Relaxed structures: InAlAsSb

Films of InAlAsSb with (11-20) faces were cut to different thicknesses. Each has the bulk's composition, and bare surfaces. Indices refer to the conventional cell of the ordered crystal (R3m). The in-plane lattice was held at the bulk's, and all atoms relaxed.

The (11-20) surface of InAlAsSb (R3m), 4.4 Å film, relaxed in PBE (VASP):
8
Lattice="7.6376 0.001 0 -2.4939 7.1345 0 0 0 15.1807" pbc="T T F"
Sb 1.019 4.529 5.986
As 6.26 1.104 6.492
Al -1.081 3.433 7.281
In 1.556 6.988 7.326
In 2.803 3.42 7.855
Al -2.328 7.001 7.899
As 5.013 4.671 8.688
Sb 2.266 0.962 9.195

The (11-20) surface of InAlAsSb (R3m), 6.5 Å film, relaxed in PBE (VASP):
12
Lattice="7.6376 0.001 0 -2.4939 7.1345 0 0 0 17.3614" pbc="T T F"
Sb 1.225 4.311 6.051
As 6.483 0.991 6.457
In 1.586 7.022 6.789
Al -1.108 3.398 7.073
Al 7.321 0.163 8.681
Sb 2.271 0.961 8.681
In 2.398 3.801 8.681
As 5.033 4.661 8.681
Al -1.108 3.398 10.289
In 1.586 7.022 10.573
As 6.483 0.991 10.904
Sb 1.225 4.311 11.311

The (11-20) surface of InAlAsSb (R3m), 8.7 Å film, relaxed in PBE (VASP):
16
Lattice="7.6376 0.001 0 -2.4939 7.1345 0 0 0 19.5421" pbc="T T F"
Sb 1.178 4.343 5.886
As 6.484 0.977 6.58
In 1.608 6.94 6.95
Al -1.009 3.391 7.182
In 2.545 3.705 8.338
Al 7.407 0.079 8.707
As 5.085 4.612 8.711
Sb 2.344 0.928 8.836
Sb 1.097 4.495 10.706
As 6.331 1.045 10.831
Al 6.16 3.646 10.835
In 3.792 0.138 11.204
Al -2.256 6.958 12.36
In 2.855 3.373 12.592
As 5.237 4.544 12.962
Sb 2.425 0.775 13.656
